Y3CuAl5 (P-62m)

Y3CuAl5 was built from Y3PdAl5 (P-62m) by replacing Pd by Cu.

Structure relaxed by r2SCAN in our DFT code. Relaxed separately: PBEsol (our DFT code) and the machine-learned potential PET-MAD-S 1.6.

Computing times, on virtual CPUs of a shared AMD EPYC server
Method | k-points | One run
r2SCAN (our DFT code) | 6×6×8 | 46 s on 1 CPU
PBEsol (our DFT code) | 6×6×8 | 25 s on 1 CPU
rSCAN (VASP) | 6×6×8 | not given
SCAN+rVV10 (VASP) | 6×6×8 | not given
HSE06 (our DFT code) | 6×6×8 | 57 s on 6 CPUs
HISS+SOC (our DFT code) | 6×6×8 | 3.1 min on 16 CPUs
PET-MAD-S 1.6 | n/a | under 1 s on 1 CPU
One run is the wall time to compute the 9-atom cell from scratch, at fixed geometry with those k-points, plus any analysis of its bands, orbitals and charges, which differs between methods.

The resistivity is only the part that phonons cause in a perfect, ordered crystal, by the Boltzmann equation with harmonic phonons and no thermal expansion. In tests, half of 74 compounds measured 1.1 to 2 times r2SCAN's value, or 1.2 to 2.1 times PBEsol's, in part from their defects. A quarter measured more, carbides often several times as much, and a few about a third less than was computed. The mean over directions is the inverse of the mean conductivity, and is near a polycrystal's value. The density of states is a broadened average over interpolated bands, and can be 20% or more from the value at the Fermi level itself.

The crystal is hexagonal (P-62m). Its primitive cell in fractional coordinates:
a, b, c = 6.987, 6.987, 4.315 Å; α, β, γ = 90°, 90°, 120°
Al 0.6667 0.3333 0.5
Al 0.3333 0.6667 0.5
Al 0 0.2339 0.5
Al 0.2339 0 0.5
Al 0.7661 0.7661 0.5
Y 0 0.5908 0
Y 0.5908 0 0
Y 0.4092 0.4092 0
Cu 0 0 0

Property | r2SCAN | PBEsol | PET-MAD-S 1.6
Formation energy (eV/atom) | −0.552 | −0.512 | −0.542
Volume per atom (Å³) | 20.27 | 19.82 | 20.29
Resistivity from phonons at 300 K (mean over directions), in μΩ cm | 38.7 | 38.1 | n/a
Bulk modulus (GPa) | n/a | 84 | 72
Density of states at E_F (states/eV per atom) | 0.39 | 0.42 | n/a
Shear modulus (GPa) | n/a | 57 | 51

It has no band gap in r2SCAN, and the states at the Fermi level are mainly Y d and Al p. It has none in HSE06 or HISS+SOC either.

At 0 K, r2SCAN finds no imaginary vibration in a supercell of 108 atoms.